Relaxed structures: CrBr3

In a sheet of CrBr3, every Br atom was replaced by Cl or I. Each began in the structure of CrBr3, and the atoms and the in-plane lattice relaxed within its symmetry.

A sheet of CrCl3, held on the lattice of CrBr3, spin-polarized, relaxed in PBEsol (Quantum ESPRESSO):
8
Lattice="6.2947 0 0 -3.1474 5.4514 0 0 0 15.8633" pbc="T T F"
Cl 3.961 0 6.654
Cl 1.167 2.021 6.654
Cl -1.98 3.43 6.654
Cr 3.147 1.817 7.932
Cr 0 3.634 7.932
Cl 2.334 0 9.209
Cl -1.167 2.021 9.209
Cl 1.98 3.43 9.209
